Relaxed structures: Ti3Sn2S5Se5

Hydrostatic pressure was applied to Ti3Sn2S5Se5. The atoms and the lattice relaxed at each pressure.

Ti3Sn2S5Se5 (P3m1), at 2 GPa, relaxed in r2SCAN+D3(BJ):
{"group": "P3m1", "cell": {"a": 3.563, "c": 28.774}, "sites": [["S", "1b", "1/3", "2/3", 0.0476], ["S", "1b", "1/3", "2/3", 0.8599], ["S", "1c", "2/3", "1/3", 0.1427], ["S", "1c", "2/3", "1/3", 0.3503], ["S", "1c", "2/3", "1/3", 0.9551], ["Se", "1b", "1/3", "2/3", 0.2517], ["Se", "1b", "1/3", "2/3", 0.4484], ["Se", "1b", "1/3", "2/3", 0.6504], ["Se", "1c", "2/3", "1/3", 0.546], ["Se", "1c", "2/3", "1/3", 0.7509], ["Sn", "1a", 0, 0, 0.1945], ["Sn", "1a", 0, 0, 0.8082], ["Ti", "1a", 0, 0, 0.0014], ["Ti", "1a", 0, 0, 0.3948], ["Ti", "1a", 0, 0, 0.5981]]}

Ti3Sn2S5Se5 (P3m1), at 2 GPa, relaxed in rVV10:
{"group": "P3m1", "cell": {"a": 3.62, "c": 28.716}, "sites": [["S", "1b", "1/3", "2/3", 0.0478], ["S", "1b", "1/3", "2/3", 0.8616], ["S", "1c", "2/3", "1/3", 0.1409], ["S", "1c", "2/3", "1/3", 0.3499], ["S", "1c", "2/3", "1/3", 0.9545], ["Se", "1b", "1/3", "2/3", 0.2529], ["Se", "1b", "1/3", "2/3", 0.4493], ["Se", "1b", "1/3", "2/3", 0.6514], ["Se", "1c", "2/3", "1/3", 0.5454], ["Se", "1c", "2/3", "1/3", 0.7495], ["Sn", "1a", 0, 0, 0.1939], ["Sn", "1a", 0, 0, 0.8086], ["Ti", "1a", 0, 0, 0.0012], ["Ti", "1a", 0, 0, 0.3945], ["Ti", "1a", 0, 0, 0.5985]]}

Ti3Sn2S5Se5 (P3m1), at 2 GPa, relaxed in HSE06+D3(BJ):
{"group": "P3m1", "cell": {"a": 3.515, "c": 28.019}, "sites": [["S", "1b", "1/3", "2/3", 0.0487], ["S", "1b", "1/3", "2/3", 0.8605], ["S", "1c", "2/3", "1/3", 0.1419], ["S", "1c", "2/3", "1/3", 0.3494], ["S", "1c", "2/3", "1/3", 0.9537], ["Se", "1b", "1/3", "2/3", 0.2535], ["Se", "1b", "1/3", "2/3", 0.4502], ["Se", "1b", "1/3", "2/3", 0.6516], ["Se", "1c", "2/3", "1/3", 0.5446], ["Se", "1c", "2/3", "1/3", 0.7488], ["Sn", "1a", 0, 0, 0.1949], ["Sn", "1a", 0, 0, 0.8075], ["Ti", "1a", 0, 0, 0.0012], ["Ti", "1a", 0, 0, 0.3955], ["Ti", "1a", 0, 0, 0.598]]}

Ti3Sn2S5Se5 (P3m1), at 4 GPa, relaxed in r2SCAN+D3(BJ):
{"group": "P3m1", "cell": {"a": 3.538, "c": 28.108}, "sites": [["S", "1b", "1/3", "2/3", 0.0487], ["S", "1b", "1/3", "2/3", 0.8612], ["S", "1c", "2/3", "1/3", 0.1414], ["S", "1c", "2/3", "1/3", 0.3491], ["S", "1c", "2/3", "1/3", 0.9539], ["Se", "1b", "1/3", "2/3", 0.253], ["Se", "1b", "1/3", "2/3", 0.4497], ["Se", "1b", "1/3", "2/3", 0.6516], ["Se", "1c", "2/3", "1/3", 0.5448], ["Se", "1c", "2/3", "1/3", 0.7495], ["Sn", "1a", 0, 0, 0.1944], ["Sn", "1a", 0, 0, 0.8082], ["Ti", "1a", 0, 0, 0.0013], ["Ti", "1a", 0, 0, 0.3949], ["Ti", "1a", 0, 0, 0.5982]]}

Ti3Sn2S5Se5 (P3m1), at 4 GPa, relaxed in rVV10:
{"group": "P3m1", "cell": {"a": 3.592, "c": 28.129}, "sites": [["S", "1b", "1/3", "2/3", 0.0489], ["S", "1b", "1/3", "2/3", 0.8628], ["S", "1c", "2/3", "1/3", 0.1397], ["S", "1c", "2/3", "1/3", 0.3487], ["S", "1c", "2/3", "1/3", 0.9534], ["Se", "1b", "1/3", "2/3", 0.254], ["Se", "1b", "1/3", "2/3", 0.4503], ["Se", "1b", "1/3", "2/3", 0.6526], ["Se", "1c", "2/3", "1/3", 0.5444], ["Se", "1c", "2/3", "1/3", 0.7484], ["Sn", "1a", 0, 0, 0.1938], ["Sn", "1a", 0, 0, 0.8087], ["Ti", "1a", 0, 0, 0.0012], ["Ti", "1a", 0, 0, 0.3945], ["Ti", "1a", 0, 0, 0.5986]]}

Ti3Sn2S5Se5 (P3m1), at 4 GPa, relaxed in HSE06+D3(BJ):
{"group": "P3m1", "cell": {"a": 3.489, "c": 27.537}, "sites": [["S", "1b", "1/3", "2/3", 0.0496], ["S", "1b", "1/3", "2/3", 0.8618], ["S", "1c", "2/3", "1/3", 0.1406], ["S", "1c", "2/3", "1/3", 0.3482], ["S", "1c", "2/3", "1/3", 0.9528], ["Se", "1b", "1/3", "2/3", 0.2543], ["Se", "1b", "1/3", "2/3", 0.4509], ["Se", "1b", "1/3", "2/3", 0.6527], ["Se", "1c", "2/3", "1/3", 0.5437], ["Se", "1c", "2/3", "1/3", 0.748], ["Sn", "1a", 0, 0, 0.1947], ["Sn", "1a", 0, 0, 0.8079], ["Ti", "1a", 0, 0, 0.0012], ["Ti", "1a", 0, 0, 0.3953], ["Ti", "1a", 0, 0, 0.5982]]}

Ti3Sn2S5Se5 (P3m1), at 6 GPa, relaxed in r2SCAN+D3(BJ):
{"group": "P3m1", "cell": {"a": 3.515, "c": 27.61}, "sites": [["S", "1b", "1/3", "2/3", 0.0496], ["S", "1b", "1/3", "2/3", 0.8621], ["S", "1c", "2/3", "1/3", 0.1404], ["S", "1c", "2/3", "1/3", 0.3482], ["S", "1c", "2/3", "1/3", 0.9529], ["Se", "1b", "1/3", "2/3", 0.2541], ["Se", "1b", "1/3", "2/3", 0.4507], ["Se", "1b", "1/3", "2/3", 0.6526], ["Se", "1c", "2/3", "1/3", 0.5439], ["Se", "1c", "2/3", "1/3", 0.7484], ["Sn", "1a", 0, 0, 0.1944], ["Sn", "1a", 0, 0, 0.8082], ["Ti", "1a", 0, 0, 0.0013], ["Ti", "1a", 0, 0, 0.395], ["Ti", "1a", 0, 0, 0.5983]]}

Ti3Sn2S5Se5 (P3m1), at 6 GPa, relaxed in rVV10:
{"group": "P3m1", "cell": {"a": 3.565, "c": 27.732}, "sites": [["S", "1b", "1/3", "2/3", 0.0497], ["S", "1b", "1/3", "2/3", 0.8637], ["S", "1c", "2/3", "1/3", 0.1388], ["S", "1c", "2/3", "1/3", 0.3477], ["S", "1c", "2/3", "1/3", 0.9526], ["Se", "1b", "1/3", "2/3", 0.2548], ["Se", "1b", "1/3", "2/3", 0.4509], ["Se", "1b", "1/3", "2/3", 0.6535], ["Se", "1c", "2/3", "1/3", 0.5437], ["Se", "1c", "2/3", "1/3", 0.7476], ["Sn", "1a", 0, 0, 0.1937], ["Sn", "1a", 0, 0, 0.8089], ["Ti", "1a", 0, 0, 0.0012], ["Ti", "1a", 0, 0, 0.3945], ["Ti", "1a", 0, 0, 0.5987]]}

Ti3Sn2S5Se5 (P3m1), at 6 GPa, relaxed in HSE06+D3(BJ):
{"group": "P3m1", "cell": {"a": 3.466, "c": 27.155}, "sites": [["S", "1b", "1/3", "2/3", 0.0504], ["S", "1b", "1/3", "2/3", 0.8628], ["S", "1c", "2/3", "1/3", 0.1397], ["S", "1c", "2/3", "1/3", 0.3474], ["S", "1c", "2/3", "1/3", 0.952], ["Se", "1b", "1/3", "2/3", 0.2551], ["Se", "1b", "1/3", "2/3", 0.4516], ["Se", "1b", "1/3", "2/3", 0.6536], ["Se", "1c", "2/3", "1/3", 0.543], ["Se", "1c", "2/3", "1/3", 0.7473], ["Sn", "1a", 0, 0, 0.1945], ["Sn", "1a", 0, 0, 0.808], ["Ti", "1a", 0, 0, 0.0013], ["Ti", "1a", 0, 0, 0.3952], ["Ti", "1a", 0, 0, 0.5982]]}

Ti3Sn2S5Se5 (P3m1), at 8 GPa, relaxed in r2SCAN+D3(BJ):
{"group": "P3m1", "cell": {"a": 3.493, "c": 27.242}, "sites": [["S", "1b", "1/3", "2/3", 0.0503], ["S", "1b", "1/3", "2/3", 0.8629], ["S", "1c", "2/3", "1/3", 0.1396], ["S", "1c", "2/3", "1/3", 0.3475], ["S", "1c", "2/3", "1/3", 0.9521], ["Se", "1b", "1/3", "2/3", 0.2548], ["Se", "1b", "1/3", "2/3", 0.4514], ["Se", "1b", "1/3", "2/3", 0.6533], ["Se", "1c", "2/3", "1/3", 0.5433], ["Se", "1c", "2/3", "1/3", 0.7475], ["Sn", "1a", 0, 0, 0.1944], ["Sn", "1a", 0, 0, 0.8082], ["Ti", "1a", 0, 0, 0.0012], ["Ti", "1a", 0, 0, 0.3951], ["Ti", "1a", 0, 0, 0.5984]]}

Ti3Sn2S5Se5 (P3m1), at 8 GPa, relaxed in rVV10:
{"group": "P3m1", "cell": {"a": 3.539, "c": 27.428}, "sites": [["S", "1b", "1/3", "2/3", 0.0504], ["S", "1b", "1/3", "2/3", 0.8645], ["S", "1c", "2/3", "1/3", 0.138], ["S", "1c", "2/3", "1/3", 0.3469], ["S", "1c", "2/3", "1/3", 0.952], ["Se", "1b", "1/3", "2/3", 0.2554], ["Se", "1b", "1/3", "2/3", 0.4514], ["Se", "1b", "1/3", "2/3", 0.6542], ["Se", "1c", "2/3", "1/3", 0.5431], ["Se", "1c", "2/3", "1/3", 0.7471], ["Sn", "1a", 0, 0, 0.1935], ["Sn", "1a", 0, 0, 0.8091], ["Ti", "1a", 0, 0, 0.0013], ["Ti", "1a", 0, 0, 0.3944], ["Ti", "1a", 0, 0, 0.5988]]}

Ti3Sn2S5Se5 (P3m1), at 8 GPa, relaxed in HSE06+D3(BJ):
{"group": "P3m1", "cell": {"a": 3.444, "c": 26.824}, "sites": [["S", "1b", "1/3", "2/3", 0.0511], ["S", "1b", "1/3", "2/3", 0.8634], ["S", "1c", "2/3", "1/3", 0.139], ["S", "1c", "2/3", "1/3", 0.3468], ["S", "1c", "2/3", "1/3", 0.9512], ["Se", "1b", "1/3", "2/3", 0.2559], ["Se", "1b", "1/3", "2/3", 0.4524], ["Se", "1b", "1/3", "2/3", 0.6542], ["Se", "1c", "2/3", "1/3", 0.5423], ["Se", "1c", "2/3", "1/3", 0.7464], ["Sn", "1a", 0, 0, 0.1945], ["Sn", "1a", 0, 0, 0.808], ["Ti", "1a", 0, 0, 0.0012], ["Ti", "1a", 0, 0, 0.3953], ["Ti", "1a", 0, 0, 0.5983]]}
